Relaxed structures: BiSbTe3

In BiSbTe3, one Te atom in 18 (next to 3 Sb) was replaced by P, As or I. All runs used one cell of 30 atoms, in which the atoms and the lattice relaxed.

P substituting for Te (next to 3 Sb) in BiSbTe3 (C2/m), 1 in 18, relaxed in PBE+D3(BJ) (GPAW):
30
Lattice="6.4178 3.7089 -0.0059 -6.4178 3.7089 -0.0059 0 -2.5039 19.9526" pbc="T T T"
Te -2.145 3.707 0.039
Te 2.145 3.707 0.039
Te 0 0.001 0.075
Bi -2.157 1.249 2.134
Bi 2.157 1.249 2.134
Bi 0 4.936 2.114
Te -4.314 2.503 3.922
Te 0 2.455 3.919
Te 4.314 2.503 3.922
Te -2.142 3.686 6.308
Te 2.142 3.686 6.308
P 0 -0.027 6.488
Sb -1.954 1.107 7.891
Sb 1.954 1.107 7.891
Sb 0 5.145 7.891
Te -4.252 2.442 9.926
Te 4.252 2.442 9.926
Te 0 2.486 9.93
Sb 0 -0.01 11.767
Sb -2.137 3.697 11.864
Sb 2.137 3.697 11.864
Te -2.126 1.223 13.557
Te 2.126 1.223 13.557
Te 0 4.949 13.566
Te -4.279 2.428 16.134
Te 0 2.425 16.121
Te 4.279 2.428 16.134
Bi 0 -0.033 17.928
Bi -2.137 3.672 17.919
Bi 2.137 3.672 17.919

As substituting for Te (next to 3 Sb) in BiSbTe3 (C2/m), 1 in 18, relaxed in PBE+D3(BJ) (GPAW):
30
Lattice="6.4342 3.7155 -0.0069 -6.4342 3.7155 -0.0069 0 -2.5136 19.945" pbc="T T T"
Te -2.148 3.714 0.035
Te 2.148 3.714 0.035
Te 0 -0.003 0.068
Bi -2.157 1.247 2.117
Bi 2.157 1.247 2.117
Bi 0 4.948 2.103
Te -4.32 2.505 3.905
Te 0 2.46 3.902
Te 4.32 2.505 3.905
Te -2.145 3.693 6.324
Te 2.145 3.693 6.324
As 0 -0.024 6.378
Sb -2.003 1.136 7.914
Sb 2.003 1.136 7.914
Sb 0 5.107 7.906
Te -4.276 2.452 9.939
Te 0 2.471 9.943
Te 4.276 2.452 9.939
Sb 0 -0.012 11.779
Sb -2.143 3.699 11.866
Sb 2.143 3.699 11.866
Te -2.139 1.225 13.561
Te 2.139 1.225 13.561
Te 0 4.946 13.563
Te -4.289 2.427 16.125
Te 0 2.422 16.118
Te 4.289 2.427 16.125
Bi 0 -0.04 17.915
Bi -2.144 3.673 17.906
Bi 2.144 3.673 17.906

I substituting for Te (next to 3 Sb) in BiSbTe3 (C2/m), 1 in 18, relaxed in PBE+D3(BJ) (GPAW):
30
Lattice="6.5174 3.819 0.0079 -6.5174 3.819 0.0079 0 -2.5044 19.7464" pbc="T T T"
Bi -2.171 1.285 1.974
Bi 2.171 1.285 1.974
Bi 0 5.114 1.969
Te -4.331 2.556 3.701
Te 0 2.59 3.694
Te 4.331 2.556 3.701
I 0 0.05 6.343
Te -2.168 3.841 6.376
Te 2.168 3.841 6.376
Sb -2.326 1.355 8.107
Sb 2.326 1.355 8.107
Sb 0 4.921 8.097
Te 0 2.533 9.909
Te -4.362 2.578 9.895
Te 4.362 2.578 9.895
Sb -2.166 3.864 11.802
Sb 2.166 3.864 11.802
Sb 0 0.062 11.911
Te -2.178 1.299 13.463
Te 2.178 1.299 13.463
Te 0 5.081 13.471
Te 0 2.562 15.949
Te -4.346 2.562 15.954
Te 4.346 2.562 15.954
Bi 0 0.028 17.686
Bi -2.172 3.846 17.701
Bi 2.172 3.846 17.701
Te -2.175 1.311 19.697
Te 2.175 1.311 19.697
Te 0 5.129 19.695
